Relaxed structures: CoNiSi

Films of CoNiSi were cut with (001) or (100) faces. Each has the bulk's composition, and bare surfaces. Indices refer to the conventional cell of the ordered crystal (Pnma). The in-plane lattice was held at the bulk's, and all atoms relaxed.

CoNiSi (Pnma), relaxed in PBEsol (GPAW):
{"group": "Pnma", "cell": {"a": 4.931, "b": 3.656, "c": 7.003}, "sites": [["Co", "4c", 0.0407, 0.25, 0.2896], ["Ni", "4c", 0.1685, 0.25, 0.9367], ["Si", "4c", 0.2047, 0.25, 0.6106]]}

The (001) surface of CoNiSi (Pnma), 10.5 Å film, relaxed in PBEsol (GPAW):
18
Lattice="4.9305 0 0 0 3.6555 0 0 0 22.5935" pbc="T T F"
Ni 3.351 0.914 6.611
Si 0.987 0.914 6.824
Co 4.721 2.742 7.568
Co 2.202 2.742 7.91
Si 3.424 0.914 8.802
Ni 0.85 0.914 9.124
Ni 4.111 2.742 9.983
Si 1.499 2.742 10.292
Co 2.671 0.914 11.031
Co 0.206 0.914 11.562
Si 3.965 2.742 12.301
Ni 1.646 2.742 12.611
Ni 3.315 0.914 13.47
Si 0.959 0.914 13.792
Co 4.667 2.742 14.683
Co 2.255 2.742 15.026
Si 3.453 0.914 15.77
Ni 0.886 0.914 15.983

The (100) surface of CoNiSi (Pnma), 9.8 Å film, relaxed in PBEsol (GPAW):
24
Lattice="3.6555 0 0 0 7.0018 0 0 0 22.4181" pbc="T T F"
Co 0.914 2.115 6.705
Si 0.914 4.321 7.305
Ni 0.914 6.597 7.332
Si 2.742 0.884 7.41
Ni 2.742 3.111 8.034
Co 2.742 5.487 8.488
Co 0.914 1.508 8.96
Ni 0.914 3.947 9.619
Si 0.914 6.262 9.719
Si 2.742 2.724 10.262
Ni 2.742 0.454 10.389
Co 2.742 5.011 10.975
Co 0.914 1.99 11.443
Ni 0.914 6.548 12.03
Si 0.914 4.278 12.156
Si 2.742 0.74 12.699
Ni 2.742 3.055 12.799
Co 2.742 5.494 13.458
Co 0.914 1.515 13.93
Ni 0.914 3.891 14.385
Si 0.914 6.118 15.008
Ni 2.742 0.405 15.087
Si 2.742 2.681 15.113
Co 2.742 4.887 15.713
